Relaxed structures: Ba2HfZrO6

The amount of K in Ba2HfZrO6 was varied, by putting it in place of one Ba atom in cells of 40 and 20 atoms. In each cell the atoms and the lattice relaxed.

Ba2HfZrO6 (P4/mmm), relaxed in PBEsol (VASP):
{"group": "P4/mmm", "cell": {"a": 5.901, "c": 4.172}, "sites": [["Ba", "2f", 0, 0.5, 0], ["Hf", "1b", 0, 0, 0.5], ["O", "1a", 0, 0, 0], ["O", "1c", 0.5, 0.5, 0], ["O", "4k", 0.2486, 0.2486, 0.5], ["Zr", "1d", 0.5, 0.5, 0.5]]}

K substituting for Ba in Ba2HfZrO6 (P4/mmm), 12.5% K, spin-polarized, relaxed in PBEsol (VASP):
{"group": "Fmmm", "cell": {"a": 11.793, "b": 11.8, "c": 16.68}, "sites": [["Ba", "4b", 0, 0, 0.5], ["Ba", "8e", 0.25, 0.25, 0], ["Ba", "8f", 0.25, 0.25, 0.25], ["Ba", "8i", 0, 0, 0.2504], ["Hf", "16m", 0, 0.249, 0.1244], ["K", "4a", 0, 0, 0], ["O", "8c", 0, 0.25, 0.25], ["O", "8d", 0.25, 0, 0.25], ["O", "8g", 0.2448, 0, 0.5], ["O", "8h", 0, 0.2456, 0.5], ["O", "32p", 0.1236, 0.1249, 0.3742], ["O", "32p", 0.1267, 0.1282, 0.1268], ["Zr", "16n", 0.2484, 0, 0.1244]]}

K substituting for Ba in Ba2HfZrO6 (P4/mmm), 25% K, spin-polarized, relaxed in PBEsol (VASP):
{"group": "Fmmm", "cell": {"a": 8.337, "b": 11.785, "c": 11.8}, "sites": [["Ba", "4a", 0, 0, 0], ["Ba", "8c", 0, 0.25, 0.25], ["Hf", "8d", 0.25, 0, 0.25], ["K", "4b", 0, 0, 0.5], ["O", "8h", 0, 0.2464, 0], ["O", "8i", 0, 0, 0.247], ["O", "32p", 0.2468, 0.1259, 0.1273], ["Zr", "8e", 0.25, 0.25, 0]]}
